Relaxed structures: Ni3CuO

One point defect at a time was put into Ni3CuO: O vacancy; Ni-on-Cu antisite. The perfect cell has 40 atoms. Its lattice was held, and the atoms relaxed.

A neutral O vacancy in Ni3CuO (Pm-3m), 40-atom cell, spin-polarized, relaxed in PBEsol:
{"group": "Pm-3m", "cell": {"a": 7.437}, "sites": [["Cu", "8g", 0.247, 0.247, 0.247], ["Ni", "6e", 0, 0, 0.2353], ["Ni", "6f", 0.2496, 0.5, 0.5], ["Ni", "12h", 0, 0.2484, 0.5], ["O", "1b", 0.5, 0.5, 0.5], ["O", "3c", 0, 0.5, 0.5], ["O", "3d", 0, 0, 0.5]]}

A neutral O vacancy in Ni3CuO (Pm-3m), 40-atom cell, spin-polarized, relaxed in r2SCAN (doubtful):
{"group": "Pm-3m", "cell": {"a": 7.469}, "sites": [["Cu", "8g", 0.2491, 0.2491, 0.2491], ["Ni", "6e", 0, 0, 0.2319], ["Ni", "6f", 0.2496, 0.5, 0.5], ["Ni", "12h", 0, 0.2483, 0.5], ["O", "1b", 0.5, 0.5, 0.5], ["O", "3c", 0, 0.5, 0.5], ["O", "3d", 0, 0, 0.5]]}

A neutral Ni-on-Cu antisite in Ni3CuO (Pm-3m), 40-atom cell, spin-polarized, relaxed in PBEsol:
{"group": "Pm-3m", "cell": {"a": 7.437}, "sites": [["Cu", "1b", 0.5, 0.5, 0.5], ["Cu", "3c", 0, 0.5, 0.5], ["Cu", "3d", 0, 0, 0.5], ["Ni", "1a", 0, 0, 0], ["Ni", "12i", 0, 0.2495, 0.2495], ["Ni", "12j", 0.2502, 0.2502, 0.5], ["O", "8g", 0.2497, 0.2497, 0.2497]]}

A neutral Ni-on-Cu antisite in Ni3CuO (Pm-3m), 40-atom cell, spin-polarized, relaxed in r2SCAN (doubtful):
{"group": "Pm-3m", "cell": {"a": 7.469}, "sites": [["Cu", "1b", 0.5, 0.5, 0.5], ["Cu", "3c", 0, 0.5, 0.5], ["Cu", "3d", 0, 0, 0.5], ["Ni", "1a", 0, 0, 0], ["Ni", "12i", 0, 0.249, 0.249], ["Ni", "12j", 0.2498, 0.2498, 0.5], ["O", "8g", 0.2502, 0.2502, 0.2502]]}
